Relaxed structures: HfW3N2

The amount of Bi in HfW3N2 was varied, by putting it in place of one W atom (site 3 of 3) in cells of 48, 24 and 12 atoms. In each cell the atoms and the lattice relaxed.

HfW3N2 (P4mm), relaxed in optB88-vdW (VASP):
{"group": "P4mm", "cell": {"a": 3.122, "c": 7.858}, "sites": [["Hf", "1a", 0, 0, 0.162], ["N", "1a", 0, 0, 0.8715], ["N", "1b", 0.5, 0.5, 0.1183], ["W", "1a", 0, 0, 0.6039], ["W", "1b", 0.5, 0.5, 0.4074], ["W", "1b", 0.5, 0.5, 0.8369]]}

HfW3N2 (P4mm), relaxed in r2SCAN+SOC (our DFT code):
{"group": "P4mm", "cell": {"a": 3.104, "c": 7.825}, "sites": [["Hf", "1a", 0, 0, 0.1634], ["N", "1a", 0, 0, 0.8713], ["N", "1b", 0.5, 0.5, 0.1172], ["W", "1a", 0, 0, 0.6046], ["W", "1b", 0.5, 0.5, 0.4081], ["W", "1b", 0.5, 0.5, 0.8354]]}

HfW3N2 (P4mm), relaxed in HSE12 (our DFT code):
{"group": "P4mm", "cell": {"a": 3.09, "c": 7.811}, "sites": [["Hf", "1a", 0, 0, 0.1628], ["N", "1a", 0, 0, 0.8703], ["N", "1b", 0.5, 0.5, 0.1166], ["W", "1a", 0, 0, 0.6058], ["W", "1b", 0.5, 0.5, 0.4083], ["W", "1b", 0.5, 0.5, 0.8361]]}

Bi substituting for W (site 3 of 3) in HfW3N2 (P4mm), 4.17% Bi, relaxed in r2SCAN (our DFT code) (doubtful: the cell's symmetry or starting geometry may have kept it from a lower structure):
{"group": "I4mm", "cell": {"a": 8.872, "c": 15.655}, "sites": [["Bi", "2a", 0, 0, 0.4058], ["Hf", "8d", 0, 0.249, 0.582], ["Hf", "8d", 0, 0.2509, 0.0816], ["N", "2a", 0, 0, 0.0603], ["N", "2a", 0, 0, 0.5716], ["N", "4b", 0, 0.5, 0.0602], ["N", "8c", 0.2498, 0.2498, 0.0591], ["N", "8d", 0, 0.2505, 0.9362], ["N", "8d", 0, 0.2721, 0.4359], ["W", "2a", 0, 0, 0.204], ["W", "2a", 0, 0, 0.7091], ["W", "2a", 0, 0, 0.9192], ["W", "4b", 0, 0.5, 0.2043], ["W", "4b", 0, 0.5, 0.4155], ["W", "8c", 0.2458, 0.2458, 0.9174], ["W", "8c", 0.2497, 0.2497, 0.2043], ["W", "8d", 0, 0.2486, 0.8026], ["W", "8d", 0, 0.2587, 0.2985]]}

Bi substituting for W (site 3 of 3) in HfW3N2 (P4mm), 4.17% Bi, relaxed in PBEsol (our DFT code) (doubtful: the cell's symmetry or starting geometry may have kept it from a lower structure):
{"group": "I4mm", "cell": {"a": 8.838, "c": 15.543}, "sites": [["Bi", "2a", 0, 0, 0.4067], ["Hf", "8d", 0, 0.2488, 0.5813], ["Hf", "8d", 0, 0.2509, 0.0807], ["N", "2a", 0, 0, 0.0607], ["N", "2a", 0, 0, 0.5718], ["N", "4b", 0, 0.5, 0.0601], ["N", "8c", 0.2497, 0.2497, 0.0598], ["N", "8d", 0, 0.2499, 0.9358], ["N", "8d", 0, 0.2713, 0.4359], ["W", "2a", 0, 0, 0.2033], ["W", "2a", 0, 0, 0.7088], ["W", "2a", 0, 0, 0.9203], ["W", "4b", 0, 0.5, 0.2035], ["W", "4b", 0, 0.5, 0.4165], ["W", "8c", 0.2469, 0.2469, 0.9191], ["W", "8c", 0.2498, 0.2498, 0.2037], ["W", "8d", 0, 0.2489, 0.8023], ["W", "8d", 0, 0.2586, 0.2985]]}

Bi substituting for W (site 3 of 3) in HfW3N2 (P4mm), 4.17% Bi, relaxed in r2SCAN+SOC (our DFT code) (doubtful: the cell's symmetry or starting geometry may have kept it from a lower structure):
{"group": "I4mm", "cell": {"a": 8.876, "c": 15.65}, "sites": [["Bi", "2a", 0, 0, 0.4029], ["Hf", "8d", 0, 0.2488, 0.5817], ["Hf", "8d", 0, 0.251, 0.0817], ["N", "2a", 0, 0, 0.0602], ["N", "2a", 0, 0, 0.5718], ["N", "4b", 0, 0.5, 0.0604], ["N", "8c", 0.2498, 0.2498, 0.0592], ["N", "8d", 0, 0.2507, 0.9364], ["N", "8d", 0, 0.2736, 0.4363], ["W", "2a", 0, 0, 0.2038], ["W", "2a", 0, 0, 0.7091], ["W", "2a", 0, 0, 0.919], ["W", "4b", 0, 0.5, 0.2043], ["W", "4b", 0, 0.5, 0.4151], ["W", "8c", 0.2456, 0.2456, 0.9175], ["W", "8c", 0.2497, 0.2497, 0.2043], ["W", "8d", 0, 0.2486, 0.8026], ["W", "8d", 0, 0.2588, 0.2988]]}

Bi substituting for W (site 3 of 3) in HfW3N2 (P4mm), 4.17% Bi, relaxed in HSE06 (our DFT code) (doubtful: the cell's symmetry or starting geometry may have kept it from a lower structure):
{"group": "I4mm", "cell": {"a": 8.848, "c": 15.617}, "sites": [["Bi", "2a", 0, 0, 0.4062], ["Hf", "8d", 0, 0.2489, 0.5816], ["Hf", "8d", 0, 0.2509, 0.0812], ["N", "2a", 0, 0, 0.0606], ["N", "2a", 0, 0, 0.5716], ["N", "4b", 0, 0.5, 0.06], ["N", "8c", 0.2497, 0.2497, 0.0591], ["N", "8d", 0, 0.2505, 0.9358], ["N", "8d", 0, 0.2718, 0.4354], ["W", "2a", 0, 0, 0.2043], ["W", "2a", 0, 0, 0.7093], ["W", "2a", 0, 0, 0.9196], ["W", "4b", 0, 0.5, 0.2045], ["W", "4b", 0, 0.5, 0.4158], ["W", "8c", 0.2456, 0.2456, 0.9177], ["W", "8c", 0.2496, 0.2496, 0.2044], ["W", "8d", 0, 0.2484, 0.803], ["W", "8d", 0, 0.259, 0.2987]]}

Bi substituting for W (site 3 of 3) in HfW3N2 (P4mm), 8.33% Bi, relaxed in r2SCAN (our DFT code) (doubtful: the cell's symmetry or starting geometry may have kept it from a lower structure):
{"group": "I4mm", "cell": {"a": 6.33, "c": 15.684}, "sites": [["Bi", "2a", 0, 0, 0.6556], ["Hf", "8c", 0.2498, 0.2498, 0.3318], ["N", "2a", 0, 0, 0.313], ["N", "2a", 0, 0, 0.8212], ["N", "4b", 0, 0.5, 0.3095], ["N", "8c", 0.2272, 0.2272, 0.187], ["W", "2a", 0, 0, 0.1642], ["W", "2a", 0, 0, 0.4547], ["W", "2a", 0, 0, 0.9584], ["W", "4b", 0, 0.5, 0.1666], ["W", "4b", 0, 0.5, 0.4545], ["W", "8c", 0.2444, 0.2444, 0.0492]]}

Bi substituting for W (site 3 of 3) in HfW3N2 (P4mm), 8.33% Bi, relaxed in PBEsol (our DFT code) (doubtful: the cell's symmetry or starting geometry may have kept it from a lower structure):
{"group": "I4mm", "cell": {"a": 6.308, "c": 15.556}, "sites": [["Bi", "2a", 0, 0, 0.6563], ["Hf", "8c", 0.2499, 0.2499, 0.331], ["N", "2a", 0, 0, 0.3125], ["N", "2a", 0, 0, 0.8209], ["N", "4b", 0, 0.5, 0.3103], ["N", "8c", 0.2281, 0.2281, 0.1867], ["W", "2a", 0, 0, 0.1652], ["W", "2a", 0, 0, 0.4539], ["W", "2a", 0, 0, 0.9579], ["W", "4b", 0, 0.5, 0.1688], ["W", "4b", 0, 0.5, 0.454], ["W", "8c", 0.2444, 0.2444, 0.049]]}

Bi substituting for W (site 3 of 3) in HfW3N2 (P4mm), 8.33% Bi, relaxed in r2SCAN+SOC (our DFT code) (doubtful: the cell's symmetry or starting geometry may have kept it from a lower structure):
{"group": "I4mm", "cell": {"a": 6.338, "c": 15.663}, "sites": [["Bi", "2a", 0, 0, 0.6528], ["Hf", "8c", 0.25, 0.25, 0.8316], ["N", "2a", 0, 0, 0.3133], ["N", "2a", 0, 0, 0.8213], ["N", "4b", 0, 0.5, 0.3097], ["N", "8c", 0.2253, 0.2253, 0.1872], ["W", "2a", 0, 0, 0.1638], ["W", "2a", 0, 0, 0.4546], ["W", "2a", 0, 0, 0.9584], ["W", "4b", 0, 0.5, 0.1671], ["W", "4b", 0, 0.5, 0.4546], ["W", "8c", 0.2442, 0.2442, 0.0494]]}

Bi substituting for W (site 3 of 3) in HfW3N2 (P4mm), 8.33% Bi, relaxed in HSE06 (our DFT code) (doubtful: the cell's symmetry or starting geometry may have kept it from a lower structure):
{"group": "I4mm", "cell": {"a": 6.311, "c": 15.651}, "sites": [["Bi", "2a", 0, 0, 0.6562], ["Hf", "8c", 0.2498, 0.2498, 0.3315], ["N", "2a", 0, 0, 0.3126], ["N", "2a", 0, 0, 0.8213], ["N", "4b", 0, 0.5, 0.3094], ["N", "8c", 0.2277, 0.2277, 0.1866], ["W", "2a", 0, 0, 0.1646], ["W", "2a", 0, 0, 0.455], ["W", "2a", 0, 0, 0.9587], ["W", "4b", 0, 0.5, 0.1668], ["W", "4b", 0, 0.5, 0.4546], ["W", "8c", 0.2443, 0.2443, 0.0494]]}

Bi substituting for W (site 3 of 3) in HfW3N2 (P4mm), 16.7% Bi, relaxed in r2SCAN (our DFT code) (doubtful: the cell's symmetry or starting geometry may have kept it from a lower structure):
12
Lattice="-3.2079 -3.2079 0 -3.2079 3.2079 0 3.2079 0 -7.9051" pbc="T T T"
N -3.208 0 -6.899
N 0 0 -6.899
Bi -1.604 1.604 -6.594
W -1.604 -1.604 -6.454
W -3.208 0 -4.658
W 0 0 -4.658
W -1.604 -1.604 -3.281
W -1.604 1.604 -3.25
Hf -3.208 0 -1.309
Hf 0 0 -1.309
N -1.604 -1.604 -1.138
N -1.604 1.604 -0.983

Bi substituting for W (site 3 of 3) in HfW3N2 (P4mm), 16.7% Bi, relaxed in PBEsol (our DFT code) (doubtful: the cell's symmetry or starting geometry may have kept it from a lower structure):
12
Lattice="-3.1962 -3.1962 0 -3.1962 3.1962 0 3.1962 0 -7.8348" pbc="T T T"
N -3.196 0 -6.843
N 0 0 -6.843
W -1.598 -1.598 -6.453
Bi -1.598 1.598 -6.505
W -3.196 0 -4.619
W 0 0 -4.619
W -1.598 -1.598 -3.252
W -1.598 1.598 -3.205
Hf -3.196 0 -1.286
Hf 0 0 -1.286
N -1.598 -1.598 -1.135
N -1.598 1.598 -0.964

Bi substituting for W (site 3 of 3) in HfW3N2 (P4mm), 16.7% Bi, relaxed in optB88-vdW (VASP) (doubtful: the cell's symmetry or starting geometry may have kept it from a lower structure):
12
Lattice="-3.2253 -3.2253 0 -3.2253 3.2253 0 3.2253 0 -7.9389" pbc="T T T"
N -3.225 0 -6.94
N 0 0 -6.94
Bi -1.613 1.613 -6.615
W -1.613 -1.613 -6.503
W -3.225 0 -4.673
W 0 0 -4.673
W -1.613 -1.613 -3.296
W -1.613 1.613 -3.255
Hf -3.225 0 -1.303
Hf 0 0 -1.303
N -1.613 -1.613 -1.15
N -1.613 1.613 -0.983

Bi substituting for W (site 3 of 3) in HfW3N2 (P4mm), 16.7% Bi, relaxed in r2SCAN+SOC (our DFT code) (doubtful: the cell's symmetry or starting geometry may have kept it from a lower structure):
12
Lattice="-3.2067 -3.2067 0 -3.2067 3.2067 0 3.2067 0 -7.9096" pbc="T T T"
N -3.207 0 -6.908
N 0 0 -6.908
Bi -1.603 1.603 -6.574
W -1.603 -1.603 -6.463
W -3.207 0 -4.666
W 0 0 -4.666
W -1.603 -1.603 -3.28
W -1.603 1.603 -3.248
Hf -3.207 0 -1.309
Hf 0 0 -1.309
N -1.603 -1.603 -1.142
N -1.603 1.603 -0.987

Bi substituting for W (site 3 of 3) in HfW3N2 (P4mm), 16.7% Bi, relaxed in HSE06 (our DFT code) (doubtful: the cell's symmetry or starting geometry may have kept it from a lower structure):
12
Lattice="-3.1985 -3.1985 0 -3.1985 3.1985 0 3.1985 0 -7.8882" pbc="T T T"
N -3.198 0 -6.874
N 0 0 -6.874
Bi -1.599 1.599 -6.599
W -1.599 -1.599 -6.437
W -3.198 0 -4.652
W 0 0 -4.652
W -1.599 -1.599 -3.275
W -1.599 1.599 -3.25
Hf -3.198 0 -1.301
Hf 0 0 -1.301
N -1.599 -1.599 -1.132
N -1.599 1.599 -0.981

Bi substituting for W (site 3 of 3) in HfW3N2 (P4mm), 16.7% Bi, relaxed in HSE12 (our DFT code) (doubtful: the cell's symmetry or starting geometry may have kept it from a lower structure):
12
Lattice="-3.1938 -3.1938 0 -3.1938 3.1938 0 3.1938 0 -7.8857" pbc="T T T"
N -3.194 0 -6.872
N 0 0 -6.872
Bi -1.597 1.597 -6.606
W -1.597 -1.597 -6.426
W -3.194 0 -4.652
W 0 0 -4.652
W -1.597 -1.597 -3.273
W -1.597 1.597 -3.251
Hf -3.194 0 -1.302
Hf 0 0 -1.302
N -1.597 -1.597 -1.126
N -1.597 1.597 -0.98
